Relaxed structures: TaNO

Films of TaNO with (001) faces were cut to different thicknesses. Each has the bulk's composition, and bare surfaces. The in-plane lattice was held at the bulk's, and all atoms relaxed.

The (001) surface of TaNO (P21/c), 5.2 Å film, relaxed in r2SCAN (VASP):
12
Lattice="4.9832 0 0 0 5.0457 0 0 0 17.9373" pbc="T T F"
N 2.57 3.447 6.707
O 0.124 0.896 6.809
Ta 1.356 2.155 7.562
Ta 3.725 4.616 7.655
N 2.72 1.079 8.39
O 0.267 3.555 8.374
N 3.14 3.967 9.548
O 0.61 1.491 9.563
Ta 2.135 0.43 10.282
Ta 4.504 2.891 10.375
O 0.753 4.15 11.128
N 3.291 1.598 11.23

The (001) surface of TaNO (P21/c), 7.7 Å film, relaxed in r2SCAN (VASP):
18
Lattice="4.9832 0 0 0 5.0457 0 0 0 20.513" pbc="T T F"
N 2.639 3.579 6.608
O 0.406 1.027 6.99
Ta 3.808 4.721 7.586
Ta 1.609 2.342 7.729
O 0.17 3.56 8.321
N 3.016 1.199 8.594
N 2.813 3.789 9.224
O 0.785 1.587 9.665
Ta 4.213 2.784 10.195
Ta 2.085 0.262 10.318
O 0.53 4.109 10.848
N 3.486 1.267 11.289
N 3.282 3.722 11.919
O 1.145 1.037 12.192
Ta 4.69 4.864 12.784
Ta 2.491 2.198 12.927
O 0.91 3.55 13.523
N 3.66 1.056 13.905

The (001) surface of TaNO (P21/c), 10.3 Å film, relaxed in r2SCAN (VASP):
24
Lattice="4.9832 0 0 0 5.0457 0 0 0 23.0888" pbc="T T F"
N 2.703 3.63 6.598
O 0.506 1.06 7.055
Ta 3.853 4.785 7.599
Ta 1.697 2.421 7.762
O 0.17 3.568 8.289
N 3.139 1.307 8.667
N 2.788 3.869 9.166
O 0.86 1.643 9.732
Ta 4.177 2.761 10.118
Ta 2.115 0.282 10.387
O 0.47 4.14 10.811
N 3.582 1.283 11.351
N 3.155 3.763 11.738
O 1.284 0.906 12.278
Ta 4.623 4.764 12.701
Ta 2.561 2.285 12.971
O 0.894 3.402 13.357
N 3.949 1.177 13.923
N 3.598 3.739 14.421
O 1.584 1.478 14.8
Ta 0.057 2.625 15.327
Ta 2.885 0.261 15.489
O 1.248 3.985 16.033
N 4.034 1.416 16.491
